Relaxed structures: RuCo2NiSi8

Hydrostatic pressure was applied to RuCo2NiSi8. The atoms and the lattice relaxed at each pressure.

RuCo2NiSi8 (Cmmm), unstable to distortion according to a learned potential, relaxed in PBEsol (VASP):
{"group": "Cmmm", "cell": {"a": 7.594, "b": 10.986, "c": 3.785}, "sites": [["Co", "4e", 0.25, 0.25, 0], ["Ni", "2c", 0, 0.5, 0.5], ["Ru", "2d", 0, 0, 0.5], ["Si", "4i", 0, 0.1349, 0], ["Si", "4i", 0, 0.3724, 0], ["Si", "8q", 0.2448, 0.3693, 0.5]]}

RuCo2NiSi8 (Cmmm), unstable to distortion according to a learned potential, relaxed in r2SCAN (GPAW):
{"group": "Cmmm", "cell": {"a": 7.613, "b": 11.031, "c": 3.795}, "sites": [["Co", "4e", 0.25, 0.25, 0], ["Ni", "2c", 0, 0.5, 0.5], ["Ru", "2d", 0, 0, 0.5], ["Si", "4i", 0, 0.135, 0], ["Si", "4i", 0, 0.3724, 0], ["Si", "8q", 0.245, 0.3691, 0.5]]}

RuCo2NiSi8 (Cmmm), at 2.5 GPa, relaxed in PBEsol (VASP):
{"group": "Cmmm", "cell": {"a": 7.563, "b": 10.934, "c": 3.769}, "sites": [["Co", "4e", 0.25, 0.25, 0], ["Ni", "2c", 0, 0.5, 0.5], ["Ru", "2d", 0, 0, 0.5], ["Si", "4i", 0, 0.135, 0], ["Si", "4i", 0, 0.3726, 0], ["Si", "8q", 0.2446, 0.3694, 0.5]]}

RuCo2NiSi8 (Cmmm), at 5 GPa, relaxed in PBEsol (VASP):
{"group": "Cmmm", "cell": {"a": 7.534, "b": 10.887, "c": 3.753}, "sites": [["Co", "4e", 0.25, 0.25, 0], ["Ni", "2c", 0, 0.5, 0.5], ["Ru", "2d", 0, 0, 0.5], ["Si", "4i", 0, 0.1351, 0], ["Si", "4i", 0, 0.3727, 0], ["Si", "8q", 0.2444, 0.3695, 0.5]]}

RuCo2NiSi8 (Cmmm), at 7.5 GPa, relaxed in PBEsol (VASP):
{"group": "Cmmm", "cell": {"a": 7.505, "b": 10.845, "c": 3.739}, "sites": [["Co", "4e", 0.25, 0.25, 0], ["Ni", "2c", 0, 0.5, 0.5], ["Ru", "2d", 0, 0, 0.5], ["Si", "4i", 0, 0.1351, 0], ["Si", "4i", 0, 0.3729, 0], ["Si", "8q", 0.2443, 0.3695, 0.5]]}

RuCo2NiSi8 (Cmmm), at 10 GPa, relaxed in PBEsol (VASP):
{"group": "Cmmm", "cell": {"a": 7.479, "b": 10.803, "c": 3.725}, "sites": [["Co", "4e", 0.25, 0.25, 0], ["Ni", "2c", 0, 0.5, 0.5], ["Ru", "2d", 0, 0, 0.5], ["Si", "4i", 0, 0.1352, 0], ["Si", "4i", 0, 0.373, 0], ["Si", "8q", 0.2441, 0.3695, 0.5]]}

RuCo2NiSi8 (Cmmm), at 10 GPa, relaxed in r2SCAN (GPAW):
{"group": "Cmmm", "cell": {"a": 7.502, "b": 10.843, "c": 3.736}, "sites": [["Co", "4e", 0.25, 0.25, 0], ["Ni", "2c", 0, 0.5, 0.5], ["Ru", "2d", 0, 0, 0.5], ["Si", "4i", 0, 0.1354, 0], ["Si", "4i", 0, 0.3729, 0], ["Si", "8q", 0.2442, 0.3695, 0.5]]}
